Computed properties of SrCaCuO2F2 (Cmcm)

This crystal was modelled from Sr2CuO2F2 (I4/mmm) by replacing 50% of the Sr by Pb in an ordered pattern, then replacing Pb by Ca.

How was it computed?
Structure relaxed by r2SCAN in a DFT program. Relaxed separately: PBEsol and the machine-learned potential SevenNet-0.

Computing times, on virtual CPUs of a shared Intel Xeon server
Method | k-points | One run
r2SCAN | 6×5×6 | 3.3 min on 1 CPU
PBEsol | 6×5×6 | 2.3 min on 1 CPU
r2SCAN+rVV10 | 6×5×6 | 1.9 min on 1 CPU
HSE06 | 6×5×6 | 2.9 min on 6 CPUs
SevenNet-0 | n/a | 1.1 s on 1 CPU
PBEsol+DMFT (w2dynamics) | 6×8×8 | not given
One run is the wall time to compute the 14-atom cell from scratch, at fixed geometry with those k-points, plus any analysis of its bands, orbitals and charges, which differs between methods. DMFT's k-points and times are for primitive cells, which can have fewer atoms, and one run covers its bands and all the iterations of its loop.

The density of states is a broadened average over interpolated bands, and can be 20% or more from the value at the Fermi level itself.

Where are the atoms?
Orthorhombic, Cmcm (No. 63), with a = 5.530 Å, b = 12.289 Å, c = 5.504 Å
O 8d (1/4, 1/4, 0)
F 8e (0.235, 0, 0)
Cu 4c (0, 0.2497, 3/4)
Sr 4c (0, 0.3862, 1/4)
Ca 4c (0, 0.1159, 1/4)

What does the calculation predict?
Property | r2SCAN | PBEsol | SevenNet-0
Formation energy (eV/atom) | −2.911 | −2.704 | −2.661
Volume per atom (Å³) | 13.36 | 13.17 | 13.88
Bulk modulus (GPa) | 108 | 106 | 92
Density of states within 0.4 eV of E_F (states/eV per atom) | 0.10 | 0.11 | n/a
Shear modulus (GPa) | 54 | 52 | 44
Debye temperature from elasticity (K) | 478 | 469 | 436
Highest phonon at Γ (cm⁻¹) | n/a | 530 | 481

It has no band gap in r2SCAN, and the states at the Fermi level are mainly Cu d and O p. It has none in HSE06 either. Dynamical mean-field theory (PBEsol+DMFT in w2dynamics; U = 9.4 eV and J = 0.98 eV on Cu d; a static U of 12 eV on F p and 8 eV on O p) describes the paramagnet at 600 K. Such results depend on U and J, and some true Mott insulators stay metals. The paramagnet is a Fermi liquid. It has a mass enhancement of 2.7 and no large unscreened d moment.

What is known of its stability?
At 0 K, PBEsol finds no imaginary vibration at the zone centre.